Relaxed structures: Cd2Pb3S3Se2

In Cd2Pb3S3Se2, every Pb atom was replaced by Zn, Sn or Hg. Each began in the structure of Cd2Pb3S3Se2, and the atoms and the lattice relaxed within its symmetry.

Cd2Zn3S3Se2 (R-3m), unstable to distortion according to a learned potential, relaxed in PBEsol (VASP):
{"group": "R-3m", "cell": {"a": 3.711, "c": 46.177}, "sites": [["Cd", "6c", 0, 0, 0.3984], ["S", "3b", 0, 0, 0.5], ["S", "6c", 0, 0, 0.3035], ["Se", "6c", 0, 0, 0.1037], ["Zn", "3a", 0, 0, 0], ["Zn", "6c", 0, 0, 0.1971]]}

Cd2Sn3S3Se2 (R-3m), unstable to distortion according to a learned potential, relaxed in PBEsol (VASP):
{"group": "R-3m", "cell": {"a": 4.061, "c": 48.752}, "sites": [["Cd", "6c", 0, 0, 0.3971], ["S", "3b", 0, 0, 0.5], ["S", "6c", 0, 0, 0.2993], ["Se", "6c", 0, 0, 0.0959], ["Sn", "3a", 0, 0, 0], ["Sn", "6c", 0, 0, 0.2004]]}

Cd2Hg3S3Se2 (R-3m), unstable to distortion according to a learned potential, relaxed in PBEsol (VASP):
{"group": "R-3m", "cell": {"a": 3.905, "c": 48.166}, "sites": [["Cd", "6c", 0, 0, 0.3974], ["Hg", "3a", 0, 0, 0], ["Hg", "6c", 0, 0, 0.199], ["S", "3b", 0, 0, 0.5], ["S", "6c", 0, 0, 0.3003], ["Se", "6c", 0, 0, 0.0988]]}

Cd2Hg3S3Se2 (R-3m), held on the lattice of Cd2Pb3S3Se2, relaxed in r2SCAN (VASP):
{"group": "R-3m", "cell": {"a": 4.138, "c": 50.717}, "sites": [["Cd", "6c", 0, 0, 0.3975], ["Hg", "3a", 0, 0, 0], ["Hg", "6c", 0, 0, 0.1992], ["S", "3b", 0, 0, 0.5], ["S", "6c", 0, 0, 0.3001], ["Se", "6c", 0, 0, 0.0985]]}

Cd2Hg3S3Se2 (R-3m), held on the lattice of Cd2Pb3S3Se2, relaxed in PBEsol (VASP):
{"group": "R-3m", "cell": {"a": 4.099, "c": 49.969}, "sites": [["Cd", "6c", 0, 0, 0.3973], ["Hg", "3a", 0, 0, 0], ["Hg", "6c", 0, 0, 0.199], ["S", "3b", 0, 0, 0.5], ["S", "6c", 0, 0, 0.3], ["Se", "6c", 0, 0, 0.0988]]}
